Relaxed structures: CdZnTe2

Superlattices of CdZnTe2 and CdMgTe2 were built with (001) interfaces. Each has n planes of Zn and then n of Mg, and n was varied. Each stands free: its atoms and lattice relaxed, so the two kinds of layer share one in-plane lattice. The two pure crystals are given unstrained, in the same structure.

Cd2MgZnTe4 (I-4), 1 + 1 superlattice, relaxed in PBEsol (VASP):
{"group": "I-4", "cell": {"a": 6.368, "c": 12.754}, "sites": [["Cd", "2b", 0, 0, 0.5], ["Cd", "2c", 0, 0.5, 0.25], ["Mg", "2d", 0, 0.5, 0.75], ["Te", "8g", 0.236, 0.7602, 0.8793], ["Zn", "2a", 0, 0, 0]]}
